Relaxed structures: CdSnO3

In CdSnO3, one Cd atom in 8 was replaced by Cu or Zn. All runs used one cell of 40 atoms, in which the atoms and the lattice relaxed.

Cu substituting for Cd in CdSnO3 (R-3), 1 in 8, spin-polarized, relaxed in r2SCAN (VASP):
{"group": "R3", "cell": {"a": 10.943, "c": 14.919}, "sites": [["Cd", "3a", 0, 0, 0.8684], ["Cd", "9b", 0.0013, 0.4998, 0.1353], ["Cd", "9b", 0.0038, 0.5026, 0.8656], ["Cu", "3a", 0, 0, 0.1353], ["O", "9b", 0.0101, 0.1789, 0.0767], ["O", "9b", 0.0121, 0.6539, 0.7429], ["O", "9b", 0.0177, 0.1585, 0.7456], ["O", "9b", 0.0241, 0.8472, 0.5916], ["O", "9b", 0.0259, 0.3477, 0.5922], ["O", "9b", 0.1493, 0.6773, 0.5885], ["O", "9b", 0.1566, 0.1356, 0.2514], ["O", "9b", 0.1772, 0.0261, 0.4084], ["Sn", "3a", 0, 0, 0.342], ["Sn", "3a", 0, 0, 0.6552], ["Sn", "9b", 0.0012, 0.5006, 0.6535], ["Sn", "9b", 0.1667, 0.8311, 0.6815]]}

Cu substituting for Cd in CdSnO3 (R-3), 1 in 8, spin-polarized, relaxed in PBEsol (VASP):
{"group": "R3", "cell": {"a": 10.948, "c": 14.842}, "sites": [["Cd", "3a", 0, 0, 0.8692], ["Cd", "9b", 0.0012, 0.4996, 0.1348], ["Cd", "9b", 0.0039, 0.5027, 0.8662], ["Cu", "3a", 0, 0, 0.1358], ["O", "9b", 0.0107, 0.1786, 0.0773], ["O", "9b", 0.0114, 0.6534, 0.7435], ["O", "9b", 0.0173, 0.158, 0.7463], ["O", "9b", 0.0242, 0.8467, 0.591], ["O", "9b", 0.0257, 0.347, 0.5914], ["O", "9b", 0.1498, 0.6779, 0.5878], ["O", "9b", 0.1561, 0.1352, 0.2502], ["O", "9b", 0.1775, 0.0261, 0.409], ["Sn", "3a", 0, 0, 0.3424], ["Sn", "3a", 0, 0, 0.6549], ["Sn", "9b", 0.0013, 0.5006, 0.653], ["Sn", "9b", 0.1668, 0.8311, 0.682]]}

Zn substituting for Cd in CdSnO3 (R-3), 1 in 8, relaxed in r2SCAN (VASP):
{"group": "R3", "cell": {"a": 10.944, "c": 14.945}, "sites": [["Cd", "3a", 0, 0, 0.8674], ["Cd", "9b", 0.0017, 0.5005, 0.1355], ["Cd", "9b", 0.0038, 0.5023, 0.866], ["O", "9b", 0.0098, 0.1791, 0.0768], ["O", "9b", 0.0119, 0.6919, 0.0767], ["O", "9b", 0.0171, 0.1582, 0.7453], ["O", "9b", 0.0243, 0.8474, 0.5916], ["O", "9b", 0.0261, 0.3482, 0.5924], ["O", "9b", 0.1499, 0.6774, 0.5892], ["O", "9b", 0.1571, 0.1366, 0.2524], ["O", "9b", 0.1773, 0.0263, 0.4088], ["Sn", "3a", 0, 0, 0.3417], ["Sn", "3a", 0, 0, 0.6551], ["Sn", "9b", 0.0006, 0.5008, 0.6538], ["Sn", "9b", 0.1668, 0.8316, 0.6813], ["Zn", "3a", 0, 0, 0.1265]]}

Zn substituting for Cd in CdSnO3 (R-3), 1 in 8, relaxed in PBEsol (VASP):
{"group": "R3", "cell": {"a": 10.951, "c": 14.868}, "sites": [["Cd", "3a", 0, 0, 0.8682], ["Cd", "9b", 0.0017, 0.5002, 0.1347], ["Cd", "9b", 0.0037, 0.5024, 0.8667], ["O", "9b", 0.0104, 0.1792, 0.0775], ["O", "9b", 0.0124, 0.6919, 0.0774], ["O", "9b", 0.0166, 0.1577, 0.7459], ["O", "9b", 0.0245, 0.847, 0.5909], ["O", "9b", 0.0258, 0.3476, 0.5916], ["O", "9b", 0.1504, 0.6779, 0.5884], ["O", "9b", 0.1565, 0.1363, 0.2514], ["O", "9b", 0.1777, 0.0265, 0.4096], ["Sn", "3a", 0, 0, 0.3422], ["Sn", "3a", 0, 0, 0.6546], ["Sn", "9b", 0.0007, 0.5008, 0.6533], ["Sn", "9b", 0.1669, 0.8317, 0.6817], ["Zn", "3a", 0, 0, 0.1275]]}
